Monoclinic Th4N4ClF3 from first principles

Th4N4ClF3 was modelled from ThNF (R-3m) by replacing 25% of the F by Cl in an ordered pattern.

The geometry is from r2SCAN (our DFT code, 500 eV cutoff) under symmetry constraints. Single-point runs followed with the hybrid HSE06 (our DFT code) and the hybrid DD-RSH-CAM (our DFT code). Values from PBEsol (our DFT code) follow a separate relaxation.

Computing times, on virtual CPUs of a shared AMD EPYC server
Method | k-points | One run
r2SCAN (our DFT code) | 6×4×6 | 2.1 min on 1 CPU
PBEsol (our DFT code) | 6×4×6 | 69 s on 1 CPU
SCAN+rVV10 (VASP) | 6×4×6 | not given
r2SCAN+SOC (our DFT code) | 6×4×6 | 3.5 min on 2 CPUs
HSE06 (our DFT code) | 4×2×4 | 2.1 min on 1 CPU
DD-RSH-CAM (our DFT code) | 4×2×4 | 2.5 min on 1 CPU
One run is the wall time to compute the 12-atom cell from scratch, at fixed geometry with those k-points, plus any analysis of its bands, orbitals and charges, which differs between methods. One run of DD-RSH-CAM (our DFT code) leaves out the run for its permittivity.

Spin-orbit coupling is left out of the properties listed below, though the crystal holds Th. DD-RSH-CAM is a range-separated dielectric-dependent hybrid on PBE, with full exact exchange at short range and a share 1/ε∞ at long range. Its range is here the published mean, and isn't fitted. By the cell's electronic permittivity in r2SCAN, 1/ε∞ is 22.0%.

Band gap (eV): r2SCAN gives 2.55, HSE06 gives 3.27, PBEsol gives 2.11, DD-RSH-CAM gives 4.06
Formation energy (eV/atom): r2SCAN gives −2.899, PBEsol gives −2.667
Volume per atom (Å³): r2SCAN gives 18.34, PBEsol gives 17.97
Mean static permittivity: r2SCAN gives 14.9, PBEsol gives 14.9
Bulk modulus (GPa): PBEsol gives 53
Harmonic-mean electron mass (m_e): PBEsol gives 0.680
Harmonic-mean hole mass (m_e): r2SCAN gives 1.10, PBEsol gives 1.11

In r2SCAN the gap is nearly direct in this ordered cell; the valence edge is mainly N p.

At 0 K, r2SCAN finds no imaginary vibration at the zone centre.

data_Th4N4ClF3
_symmetry_space_group_name_H-M 'Cm'
_symmetry_Int_Tables_number 8
_cell_length_a 16.114
_cell_length_b 3.989
_cell_length_c 6.916
_cell_angle_alpha 90
_cell_angle_beta 98.09
_cell_angle_gamma 90
loop_
_atom_site_label
_atom_site_fract_x
_atom_site_fract_y
_atom_site_fract_z
N1 0.1999 0 0.0644
N2 0.6971 0 0.5692
N3 0.8093 0 0.9375
N4 0.3081 0 0.4343
Cl1 0.0433 0 0.6848
F1 0.5876 0 0.195
F2 0.9192 0 0.2975
F3 0.4133 0 0.8091
Th1 0.3483 0 0.115
Th2 0.846 0 0.6162
Th3 0.6649 0 0.8946
Th4 0.1631 0 0.3825